Relaxed structures: WMoS2Se2

In WMoS2Se2, one Mo atom in 4 was replaced by Sc, Cr or Nb. All runs used one cell of 24 atoms, in which the atoms and the lattice relaxed.

Sc substituting for Mo in WMoS2Se2 (P-6m2), 1 in 4, spin-polarized, relaxed in PBE+D3(BJ) (VASP):
{"group": "P-6m2", "cell": {"a": 6.549, "c": 12.188}, "sites": [["Mo", "3k", 0.5029, 0.0058, 0.5], ["S", "2h", "1/3", "2/3", 0.3768], ["S", "6n", 0.3467, 0.1734, 0.3732], ["Sc", "1b", 0, 0, 0.5], ["Se", "2g", 0, 0, 0.1385], ["Se", "6n", 0.5001, 0.0002, 0.1384], ["W", "1c", "1/3", "2/3", 0], ["W", "3j", 0.3332, 0.1666, 0]]}

Cr substituting for Mo in WMoS2Se2 (P-6m2), 1 in 4, relaxed in PBE+D3(BJ) (VASP) (doubtful):
{"group": "P-6m2", "cell": {"a": 6.403, "c": 12.381}, "sites": [["Cr", "1b", 0, 0, 0.5], ["Mo", "3k", 0.0012, 0.5006, 0.5], ["S", "2h", "1/3", "2/3", 0.3745], ["S", "6n", 0.3226, 0.1613, 0.3787], ["Se", "2g", 0, 0, 0.1386], ["Se", "6n", 0.5001, 0.0002, 0.1388], ["W", "1c", "1/3", "2/3", 0], ["W", "3j", 0.3333, "1/6", 0]]}

Nb substituting for Mo in WMoS2Se2 (P-6m2), 1 in 4, relaxed in PBE+D3(BJ) (VASP):
{"group": "P-6m2", "cell": {"a": 6.48, "c": 12.28}, "sites": [["Mo", "3k", 0.5007, 0.0013, 0.5], ["Nb", "1b", 0, 0, 0.5], ["S", "2h", "1/3", "2/3", 0.3765], ["S", "6n", 0.3383, 0.1692, 0.3744], ["Se", "2g", 0, 0, 0.1384], ["Se", "6n", 0.5, 0, 0.1385], ["W", "1c", "1/3", "2/3", 0], ["W", "3j", 0.3334, 0.1667, 0]]}
